Relaxed structures: GaAlAs2

Films of GaAlAs2 with (11-20) faces were cut to different thicknesses. Each has the bulk's composition, and bare surfaces. The in-plane lattice was held at the bulk's, and all atoms relaxed.

GaAlAs2 (P-3m1), relaxed in r2SCAN:
{"group": "P-3m1", "cell": {"a": 3.774, "c": 6.058}, "sites": [["Al", "1b", 0, 0, 0.5], ["As", "2d", "1/3", "2/3", 0.2575], ["Ga", "1a", 0, 0, 0]]}

GaAlAs2 (P-3m1), relaxed in PBEsol:
{"group": "P-3m1", "cell": {"a": 3.742, "c": 6.106}, "sites": [["Al", "1b", 0, 0, 0.5], ["As", "2d", "1/3", "2/3", 0.2569], ["Ga", "1a", 0, 0, 0]]}

The (11-20) surface of GaAlAs2 (P-3m1), 5.6 Å film, relaxed in r2SCAN (doubtful: the cell's symmetry or starting geometry may have kept it from a lower structure):
12
Lattice="6.0599 0 0 0 6.5351 0 0 0 16.7424" pbc="T T F"
As 4.522 1.42 6.138
As 1.538 5.115 6.138
Ga 0 3.268 6.674
Al 3.03 3.268 6.739
Ga 0 0 8.371
Al 3.03 0 8.371
As 1.55 2.024 8.371
As 4.51 4.511 8.371
Al 3.03 3.268 10.003
Ga 0 3.268 10.069
As 4.522 1.42 10.604
As 1.538 5.115 10.604

The (11-20) surface of GaAlAs2 (P-3m1), 5.6 Å film, relaxed in PBEsol (doubtful: the cell's symmetry or starting geometry may have kept it from a lower structure):
12
Lattice="6.1063 0 0 0 6.4818 0 0 0 16.7424" pbc="T T F"
As 4.554 1.371 6.188
As 1.553 5.111 6.188
Ga 0 3.241 6.691
Al 3.053 3.241 6.751
Ga 0 0 8.371
Al 3.053 0 8.371
As 1.546 2.014 8.371
As 4.56 4.468 8.371
Al 3.053 3.241 9.992
Ga 0 3.241 10.052
As 4.554 1.371 10.554
As 1.553 5.111 10.554

The (11-20) surface of GaAlAs2 (P-3m1), 7.5 Å film, relaxed in r2SCAN:
16
Lattice="6.0599 0 0 0 6.5351 0 0 0 18.6137" pbc="T T F"
As 4.519 1.634 5.69
As 1.54 4.901 5.69
Ga 0 0 7.011
Al 3.03 0 7.028
Ga 0 3.268 7.011
Al 3.03 3.268 7.028
As 1.534 1.634 8.34
As 4.526 4.901 8.34
As 4.526 1.634 10.274
As 1.534 4.901 10.274
Ga 0 0 11.602
Al 3.03 0 11.586
Ga 0 3.268 11.602
Al 3.03 3.268 11.586
As 1.54 1.634 12.924
As 4.519 4.901 12.924

The (11-20) surface of GaAlAs2 (P-3m1), 7.5 Å film, relaxed in PBEsol:
16
Lattice="6.1063 0 0 0 6.4818 0 0 0 18.6137" pbc="T T F"
As 4.538 1.62 5.894
As 1.568 4.861 5.894
Ga 0 0 7.19
Ga 0 3.241 7.19
Al 3.053 0 7.28
Al 3.053 3.241 7.28
As 1.523 1.62 8.569
As 4.583 4.861 8.569
As 4.583 1.62 10.045
As 1.523 4.861 10.045
Al 3.053 0 11.334
Al 3.053 3.241 11.334
Ga 0 0 11.424
Ga 0 3.241 11.424
As 1.568 1.62 12.719
As 4.538 4.861 12.719

The (11-20) surface of GaAlAs2 (P-3m1), 9.4 Å film, relaxed in r2SCAN (doubtful: the cell's symmetry or starting geometry may have kept it from a lower structure):
20
Lattice="6.0599 0 0 0 6.5351 0 0 0 20.4849" pbc="T T F"
As 4.515 1.577 5.508
As 1.544 4.958 5.508
Ga 0 3.268 6.763
Al 3.03 3.268 6.765
Ga 0 0 6.904
Al 3.03 0 6.922
As 1.56 1.722 8.177
As 4.5 4.813 8.177
As 4.55 1.455 10.242
Ga 0 3.268 10.242
Al 3.03 3.268 10.242
As 1.51 5.08 10.242
As 1.56 1.722 12.308
As 4.5 4.813 12.308
Ga 0 0 13.581
Al 3.03 0 13.563
Ga 0 3.268 13.722
Al 3.03 3.268 13.72
As 4.515 1.577 14.977
As 1.544 4.958 14.977

The (11-20) surface of GaAlAs2 (P-3m1), 9.4 Å film, relaxed in PBEsol (doubtful: the cell's symmetry or starting geometry may have kept it from a lower structure):
20
Lattice="6.1063 0 0 0 6.4818 0 0 0 20.4849" pbc="T T F"
As 4.539 1.552 5.697
As 1.567 4.929 5.697
Ga 0 3.241 6.914
Al 3.053 3.241 6.955
Ga 0 0 7.108
Al 3.053 0 7.165
As 1.554 1.707 8.37
As 4.552 4.775 8.37
As 4.574 1.385 10.242
Ga 0 3.241 10.242
Al 3.053 3.241 10.242
As 1.532 5.097 10.242
As 1.554 1.707 12.115
As 4.552 4.775 12.115
Al 3.053 0 13.319
Ga 0 0 13.377
Al 3.053 3.241 13.53
Ga 0 3.241 13.571
As 4.539 1.552 14.788
As 1.567 4.929 14.788

The (11-20) surface of GaAlAs2 (P-3m1), 11.2 Å film, relaxed in r2SCAN:
24
Lattice="6.0599 0 0 0 6.5351 0 0 0 22.3561" pbc="T T F"
As 4.519 1.634 5.298
As 1.541 4.901 5.298
Ga 0 0 6.618
Al 3.03 0 6.637
Ga 0 3.268 6.618
Al 3.03 3.268 6.637
As 1.533 1.634 7.955
As 4.527 4.901 7.955
As 4.518 1.634 9.85
As 1.542 4.901 9.85
Ga 0 0 11.178
Al 3.03 0 11.178
Ga 0 3.268 11.178
Al 3.03 3.268 11.178
As 1.542 1.634 12.506
As 4.518 4.901 12.506
As 4.527 1.634 14.401
As 1.533 4.901 14.401
Ga 0 0 15.738
Al 3.03 0 15.72
Ga 0 3.268 15.738
Al 3.03 3.268 15.72
As 1.541 1.634 17.058
As 4.519 4.901 17.058

The (11-20) surface of GaAlAs2 (P-3m1), 11.2 Å film, relaxed in PBEsol:
24
Lattice="6.1063 0 0 0 6.4818 0 0 0 22.3561" pbc="T T F"
As 4.539 1.62 5.684
As 1.567 4.861 5.684
Ga 0 0 6.98
Ga 0 3.241 6.98
Al 3.053 0 7.067
Al 3.053 3.241 7.067
As 1.526 1.62 8.367
As 4.58 4.861 8.367
As 4.547 1.62 9.838
As 1.559 4.861 9.838
Ga 0 0 11.178
Al 3.053 0 11.178
Ga 0 3.241 11.178
Al 3.053 3.241 11.178
As 1.559 1.62 12.518
As 4.547 4.861 12.518
As 4.58 1.62 13.989
As 1.526 4.861 13.989
Al 3.053 0 15.289
Al 3.053 3.241 15.289
Ga 0 0 15.376
Ga 0 3.241 15.376
As 1.567 1.62 16.672
As 4.539 4.861 16.672
